Relaxed structures: Ag2HgI4

The amount of Cd in Ag2HgI4 was varied, by putting it in place of one Hg atom in cells of 42 and 28 atoms. In each cell the atoms and the lattice relaxed.

Ag2HgI4 (P-42m), relaxed in HSE06 (our DFT code):
{"group": "P-42m", "cell": {"a": 6.588, "c": 6.384}, "sites": [["Ag", "2e", 0, 0.5, 0], ["Hg", "1b", 0.5, 0.5, 0.5], ["I", "4n", 0.2439, 0.2439, 0.7396]]}

Ag2HgI4 (P-42m), relaxed in r2SCAN+D3(BJ) (our DFT code):
{"group": "P-42m", "cell": {"a": 6.395, "c": 6.333}, "sites": [["Ag", "2e", 0, 0.5, 0], ["Hg", "1b", 0.5, 0.5, 0.5], ["I", "4n", 0.2332, 0.2332, 0.7341]]}

Ag2HgI4 (P-42m), relaxed in LDA (CP2K):
{"group": "P-42m", "cell": {"a": 6.276, "c": 6.224}, "sites": [["Ag", "2e", 0, 0.5, 0], ["Hg", "1b", 0.5, 0.5, 0.5], ["I", "4n", 0.2285, 0.2285, 0.7328]]}

Cd substituting for Hg in Ag2HgI4 (P-42m), 16.7% Cd, relaxed in HSE06 (our DFT code):
{"group": "C2", "cell": {"a": 18.348, "b": 13.184, "c": 14.364, "beta": 106.75}, "sites": [["Ag", "4c", 0.0829, 0.9167, 0.3332], ["Ag", "4c", 0.0834, 0.4168, 0.3336], ["Ag", "4c", 0.0835, 0.6665, 0.8333], ["Ag", "4c", 0.0836, 0.1664, 0.8332], ["Ag", "4c", 0.25, 0.1671, 0.5001], ["Ag", "4c", 0.25, 0.4166, 0], ["Cd", "2b", 0, 0.1667, 0.5], ["Hg", "2b", 0, 0.6666, 0.5], ["Hg", "4c", 0.1664, 0.6667, 0.1667], ["Hg", "4c", 0.1664, 0.1667, 0.1664], ["I", "4c", 0.0412, 0.0386, 0.1611], ["I", "4c", 0.0412, 0.5385, 0.1613], ["I", "4c", 0.0452, 0.2941, 0.6645], ["I", "4c", 0.0456, 0.7946, 0.6653], ["I", "4c", 0.1212, 0.2946, 0.0011], ["I", "4c", 0.1213, 0.7946, 0.0014], ["I", "4c", 0.1247, 0.0394, 0.5052], ["I", "4c", 0.1254, 0.5388, 0.5055], ["I", "4c", 0.2083, 0.5387, 0.828], ["I", "4c", 0.2083, 0.0385, 0.8279], ["I", "4c", 0.2118, 0.7948, 0.3318], ["I", "4c", 0.2119, 0.2946, 0.3317]]}

Cd substituting for Hg in Ag2HgI4 (P-42m), 16.7% Cd, relaxed in PBEsol (our DFT code):
{"group": "C2", "cell": {"a": 17.848, "b": 12.709, "c": 14.053, "beta": 107.71}, "sites": [["Ag", "4c", 0.0827, 0.9169, 0.3331], ["Ag", "4c", 0.0835, 0.4167, 0.334], ["Ag", "4c", 0.0835, 0.6665, "5/6"], ["Ag", "4c", 0.0836, 0.166, 0.8329], ["Ag", "4c", 0.2499, 0.1675, 0.5001], ["Ag", "4c", 0.25, 0.9165, 0.9999], ["Cd", "2b", 0, 0.1667, 0.5], ["Hg", "2b", 0, 0.6665, 0.5], ["Hg", "4c", 0.1662, 0.1668, 0.166], ["Hg", "4c", 0.1663, 0.6667, 0.1668], ["I", "4c", 0.038, 0.0334, 0.1568], ["I", "4c", 0.0381, 0.5332, 0.1574], ["I", "4c", 0.0488, 0.2988, 0.6667], ["I", "4c", 0.0495, 0.7997, 0.668], ["I", "4c", 0.1173, 0.2998, 0.9979], ["I", "4c", 0.1175, 0.7997, 0.9986], ["I", "4c", 0.1274, 0.0347, 0.5092], ["I", "4c", 0.1287, 0.5338, 0.5098], ["I", "4c", 0.2054, 0.5336, 0.824], ["I", "4c", 0.2054, 0.0332, 0.8236], ["I", "4c", 0.2154, 0.8003, 0.3345], ["I", "4c", 0.2155, 0.2997, 0.3341]]}

Cd substituting for Hg in Ag2HgI4 (P-42m), 16.7% Cd, relaxed in r2SCAN (our DFT code):
{"group": "C2", "cell": {"a": 18.195, "b": 13.007, "c": 14.291, "beta": 107.3}, "sites": [["Ag", "4c", 0.0827, 0.9167, 0.333], ["Ag", "4c", 0.0835, 0.4168, 0.3338], ["Ag", "4c", 0.0836, 0.6665, 0.8333], ["Ag", "4c", 0.0837, 0.1661, 0.8331], ["Ag", "4c", 0.25, 0.9166, 0.9999], ["Ag", "4c", 0.25, 0.6675, 0.5], ["Cd", "2b", 0, 0.1667, 0.5], ["Hg", "2b", 0, 0.6665, 0.5], ["Hg", "4c", 0.1662, 0.6667, 0.1667], ["Hg", "4c", 0.1663, 0.1668, 0.1662], ["I", "4c", 0.0395, 0.0357, 0.1583], ["I", "4c", 0.0395, 0.5355, 0.1588], ["I", "4c", 0.0472, 0.2965, 0.6654], ["I", "4c", 0.048, 0.7974, 0.6665], ["I", "4c", 0.1189, 0.2976, 0.9996], ["I", "4c", 0.119, 0.7975, 0], ["I", "4c", 0.126, 0.037, 0.5075], ["I", "4c", 0.1272, 0.536, 0.5082], ["I", "4c", 0.2068, 0.5357, 0.8255], ["I", "4c", 0.2068, 0.0356, 0.8252], ["I", "4c", 0.2139, 0.7979, 0.3331], ["I", "4c", 0.2141, 0.2975, 0.3328]]}

Cd substituting for Hg in Ag2HgI4 (P-42m), 16.7% Cd, relaxed in r2SCAN+D3(BJ) (our DFT code):
{"group": "C2", "cell": {"a": 17.993, "b": 12.8, "c": 14.176, "beta": 107.81}, "sites": [["Ag", "4c", 0.0827, 0.9167, 0.333], ["Ag", "4c", 0.0835, 0.4169, 0.3338], ["Ag", "4c", 0.0836, 0.6665, 0.8333], ["Ag", "4c", 0.0837, 0.1661, 0.8332], ["Ag", "4c", 0.2499, 0.6674, 0.5], ["Ag", "4c", 0.25, 0.9166, 0.9999], ["Cd", "2b", 0, 0.1667, 0.5], ["Hg", "2b", 0, 0.6665, 0.5], ["Hg", "4c", 0.1663, 0.6667, 0.1667], ["Hg", "4c", 0.1663, 0.1668, 0.1662], ["I", "4c", 0.0385, 0.0332, 0.1554], ["I", "4c", 0.0385, 0.5331, 0.1559], ["I", "4c", 0.0493, 0.2989, 0.6658], ["I", "4c", 0.0502, 0.7999, 0.6669], ["I", "4c", 0.1166, 0.3001, 0.9992], ["I", "4c", 0.1167, 0.7999, 0.9996], ["I", "4c", 0.127, 0.0346, 0.5103], ["I", "4c", 0.1282, 0.5335, 0.5112], ["I", "4c", 0.2058, 0.5333, 0.8226], ["I", "4c", 0.2058, 0.0331, 0.8223], ["I", "4c", 0.2163, 0.8004, 0.3335], ["I", "4c", 0.2164, 0.3, 0.3332]]}

Cd substituting for Hg in Ag2HgI4 (P-42m), 16.7% Cd, relaxed in LDA (CP2K):
{"group": "C2", "cell": {"a": 17.666, "b": 12.559, "c": 13.923, "beta": 107.88}, "sites": [["Ag", "4c", 0.0826, 0.9169, 0.3332], ["Ag", "4c", 0.0834, 0.4167, 0.334], ["Ag", "4c", 0.0835, 0.6664, 0.8333], ["Ag", "4c", 0.0836, 0.1661, 0.8328], ["Ag", "4c", 0.2498, 0.1674, 0.5], ["Ag", "4c", 0.2499, 0.9165, 0.9999], ["Cd", "2b", 0, 0.1667, 0.5], ["Hg", "2b", 0, 0.6665, 0.5], ["Hg", "4c", 0.1661, 0.1668, 0.1659], ["Hg", "4c", 0.1663, 0.6667, 0.1669], ["I", "4c", 0.037, 0.0307, 0.1534], ["I", "4c", 0.0372, 0.5306, 0.154], ["I", "4c", 0.0515, 0.3015, 0.6668], ["I", "4c", 0.0521, 0.8023, 0.6681], ["I", "4c", 0.1147, 0.3024, 0.9978], ["I", "4c", 0.1149, 0.8022, 0.9986], ["I", "4c", 0.1284, 0.032, 0.5127], ["I", "4c", 0.1296, 0.5312, 0.5132], ["I", "4c", 0.2045, 0.0306, 0.8202], ["I", "4c", 0.2045, 0.531, 0.8206], ["I", "4c", 0.218, 0.8029, 0.3347], ["I", "4c", 0.218, 0.3022, 0.3342]]}

Cd substituting for Hg in Ag2HgI4 (P-42m), 25% Cd, relaxed in HSE06 (our DFT code) (doubtful):
{"group": "I-42m", "cell": {"a": 13.185, "c": 12.759}, "sites": [["Ag", "16j", 0.0003, 0.25, 0.2502], ["Cd", "2b", 0, 0, 0.5], ["Hg", "2a", 0, 0, 0], ["Hg", "4c", 0, 0.5, 0], ["I", "8i", 0.1274, 0.1274, 0.6195], ["I", "8i", 0.128, 0.128, 0.1198], ["I", "16j", 0.1278, 0.3718, 0.8801]]}

Cd substituting for Hg in Ag2HgI4 (P-42m), 25% Cd, relaxed in PBEsol (our DFT code):
{"group": "I-42m", "cell": {"a": 12.713, "c": 12.525}, "sites": [["Ag", "16j", 0.0006, 0.25, 0.2504], ["Cd", "2b", 0, 0, 0.5], ["Hg", "2a", 0, 0, 0], ["Hg", "4c", 0, 0.5, 0], ["I", "8i", 0.1321, 0.1321, 0.6181], ["I", "8i", 0.1332, 0.1332, 0.1187], ["I", "16j", 0.1328, 0.3665, 0.8811]]}

Cd substituting for Hg in Ag2HgI4 (P-42m), 25% Cd, relaxed in r2SCAN (our DFT code):
{"group": "I-42m", "cell": {"a": 13.01, "c": 12.72}, "sites": [["Ag", "16j", 0.0006, 0.2501, 0.2501], ["Cd", "2b", 0, 0, 0.5], ["Hg", "2a", 0, 0, 0], ["Hg", "4c", 0, 0.5, 0], ["I", "8i", 0.1297, 0.1297, 0.6184], ["I", "8i", 0.131, 0.131, 0.1187], ["I", "16j", 0.1307, 0.3688, 0.8811]]}

Cd substituting for Hg in Ag2HgI4 (P-42m), 25% Cd, relaxed in r2SCAN+D3(BJ) (our DFT code):
{"group": "I-42m", "cell": {"a": 12.804, "c": 12.642}, "sites": [["Ag", "16j", 0.0006, 0.2501, 0.2501], ["Cd", "2b", 0, 0, 0.5], ["Hg", "2a", 0, 0, 0], ["Hg", "4c", 0, 0.5, 0], ["I", "8i", 0.1321, 0.1321, 0.6167], ["I", "8i", 0.1334, 0.1334, 0.1168], ["I", "16j", 0.1332, 0.3664, 0.883]]}

Cd substituting for Hg in Ag2HgI4 (P-42m), 25% Cd, relaxed in LDA (CP2K):
{"group": "I-42m", "cell": {"a": 12.563, "c": 12.416}, "sites": [["Ag", "16j", 0.0005, 0.2499, 0.2504], ["Cd", "2b", 0, 0, 0.5], ["Hg", "2a", 0, 0, 0], ["Hg", "4c", 0, 0.5, 0], ["I", "8i", 0.1348, 0.1348, 0.6156], ["I", "8i", 0.1357, 0.1357, 0.1162], ["I", "16j", 0.1354, 0.3639, 0.8836]]}
